Relaxed structures: AgAlSe2

A uniaxial stress strained AgAlSe2 along [001]. Positive strain is tensile. The atoms and the rest of the lattice relaxed, so that the only stress is the imposed one.

AgAlSe2 (I-42d), relaxed in WC (GPAW):
{"group": "I-42d", "cell": {"a": 5.916, "c": 11.034}, "sites": [["Ag", "4a", 0, 0, 0], ["Al", "4b", 0, 0, 0.5], ["Se", "8d", 0.2199, 0.75, 0.625]]}

AgAlSe2 (I-42d), relaxed in MS0 (VASP):
{"group": "I-42d", "cell": {"a": 5.963, "c": 11.047}, "sites": [["Ag", "4a", 0, 0, 0], ["Al", "4b", 0, 0, 0.5], ["Se", "8d", 0.2152, 0.75, 0.625]]}

AgAlSe2 (I-42d), -1% uniaxial strain along [001], relaxed in HSE06 (VASP):
{"group": "I-42d", "cell": {"a": 6.03, "c": 10.861}, "sites": [["Ag", "4a", 0, 0, 0], ["Al", "4b", 0, 0, 0.5], ["Se", "8d", 0.2111, 0.75, 0.625]]}

AgAlSe2 (I-42d), -1% uniaxial strain along [001], relaxed in PBEsol (VASP):
{"group": "I-42d", "cell": {"a": 5.932, "c": 10.926}, "sites": [["Ag", "4a", 0, 0, 0], ["Al", "4b", 0, 0, 0.5], ["Se", "8d", 0.2201, 0.75, 0.625]]}

AgAlSe2 (I-42d), -1% uniaxial strain along [001], relaxed in WC (GPAW):
{"group": "I-42d", "cell": {"a": 5.94, "c": 10.923}, "sites": [["Ag", "4a", 0, 0, 0], ["Al", "4b", 0, 0, 0.5], ["Se", "8d", 0.2198, 0.75, 0.625]]}

AgAlSe2 (I-42d), -0.5% uniaxial strain along [001], relaxed in HSE06 (VASP):
{"group": "I-42d", "cell": {"a": 6.018, "c": 10.916}, "sites": [["Ag", "4a", 0, 0, 0], ["Al", "4b", 0, 0, 0.5], ["Se", "8d", 0.2111, 0.75, 0.625]]}

AgAlSe2 (I-42d), -0.5% uniaxial strain along [001], relaxed in PBEsol (VASP):
{"group": "I-42d", "cell": {"a": 5.92, "c": 10.981}, "sites": [["Ag", "4a", 0, 0, 0], ["Al", "4b", 0, 0, 0.5], ["Se", "8d", 0.2202, 0.75, 0.625]]}

AgAlSe2 (I-42d), -0.5% uniaxial strain along [001], relaxed in r2SCAN (VASP):
{"group": "I-42d", "cell": {"a": 6.009, "c": 10.874}, "sites": [["Ag", "4a", 0, 0, 0], ["Al", "4b", 0, 0, 0.5], ["Se", "8d", 0.2124, 0.75, 0.625]]}

AgAlSe2 (I-42d), -0.5% uniaxial strain along [001], relaxed in WC (GPAW):
{"group": "I-42d", "cell": {"a": 5.928, "c": 10.978}, "sites": [["Ag", "4a", 0, 0, 0], ["Al", "4b", 0, 0, 0.5], ["Se", "8d", 0.2198, 0.75, 0.625]]}

AgAlSe2 (I-42d), +0.5% uniaxial strain along [001], relaxed in HSE06 (VASP):
{"group": "I-42d", "cell": {"a": 5.995, "c": 11.025}, "sites": [["Ag", "4a", 0, 0, 0], ["Al", "4b", 0, 0, 0.5], ["Se", "8d", 0.2112, 0.75, 0.625]]}

AgAlSe2 (I-42d), +0.5% uniaxial strain along [001], relaxed in PBEsol (VASP):
{"group": "I-42d", "cell": {"a": 5.896, "c": 11.091}, "sites": [["Ag", "4a", 0, 0, 0], ["Al", "4b", 0, 0, 0.5], ["Se", "8d", 0.2203, 0.75, 0.625]]}

AgAlSe2 (I-42d), +0.5% uniaxial strain along [001], relaxed in r2SCAN (VASP):
{"group": "I-42d", "cell": {"a": 5.985, "c": 10.984}, "sites": [["Ag", "4a", 0, 0, 0], ["Al", "4b", 0, 0, 0.5], ["Se", "8d", 0.2125, 0.75, 0.625]]}

AgAlSe2 (I-42d), +0.5% uniaxial strain along [001], relaxed in WC (GPAW):
{"group": "I-42d", "cell": {"a": 5.905, "c": 11.089}, "sites": [["Ag", "4a", 0, 0, 0], ["Al", "4b", 0, 0, 0.5], ["Se", "8d", 0.22, 0.75, 0.625]]}

AgAlSe2 (I-42d), +1% uniaxial strain along [001], relaxed in HSE06 (VASP):
{"group": "I-42d", "cell": {"a": 5.983, "c": 11.08}, "sites": [["Ag", "4a", 0, 0, 0], ["Al", "4b", 0, 0, 0.5], ["Se", "8d", 0.2113, 0.75, 0.625]]}

AgAlSe2 (I-42d), +1% uniaxial strain along [001], relaxed in PBEsol (VASP):
{"group": "I-42d", "cell": {"a": 5.884, "c": 11.147}, "sites": [["Ag", "4a", 0, 0, 0], ["Al", "4b", 0, 0, 0.5], ["Se", "8d", 0.2204, 0.75, 0.625]]}

AgAlSe2 (I-42d), +1% uniaxial strain along [001], relaxed in WC (GPAW):
{"group": "I-42d", "cell": {"a": 5.893, "c": 11.144}, "sites": [["Ag", "4a", 0, 0, 0], ["Al", "4b", 0, 0, 0.5], ["Se", "8d", 0.22, 0.75, 0.625]]}

AgAlSe2 (I-42d), +1% uniaxial strain along [001], relaxed in MS0 (VASP):
{"group": "I-42d", "cell": {"a": 5.939, "c": 11.157}, "sites": [["Ag", "4a", 0, 0, 0], ["Al", "4b", 0, 0, 0.5], ["Se", "8d", 0.2153, 0.75, 0.625]]}

AgAlSe2 (I-42d), +1% uniaxial strain along [001], other dimensions held, relaxed in HSE06 (VASP):
{"group": "I-42d", "cell": {"a": 6.007, "c": 11.08}, "sites": [["Ag", "4a", 0, 0, 0], ["Al", "4b", 0, 0, 0.5], ["Se", "8d", 0.2108, 0.75, 0.625]]}

AgAlSe2 (I-42d), +1% uniaxial strain along [001], other dimensions held, relaxed in PBEsol (VASP):
{"group": "I-42d", "cell": {"a": 5.908, "c": 11.147}, "sites": [["Ag", "4a", 0, 0, 0], ["Al", "4b", 0, 0, 0.5], ["Se", "8d", 0.22, 0.75, 0.625]]}

AgAlSe2 (I-42d), +1% uniaxial strain along [001], other dimensions held, relaxed in r2SCAN (VASP):
{"group": "I-42d", "cell": {"a": 5.997, "c": 11.038}, "sites": [["Ag", "4a", 0, 0, 0], ["Al", "4b", 0, 0, 0.5], ["Se", "8d", 0.2121, 0.75, 0.625]]}

AgAlSe2 (I-42d), +1% uniaxial strain along [001], other dimensions held, relaxed in WC (GPAW):
{"group": "I-42d", "cell": {"a": 5.916, "c": 11.144}, "sites": [["Ag", "4a", 0, 0, 0], ["Al", "4b", 0, 0, 0.5], ["Se", "8d", 0.2197, 0.75, 0.625]]}
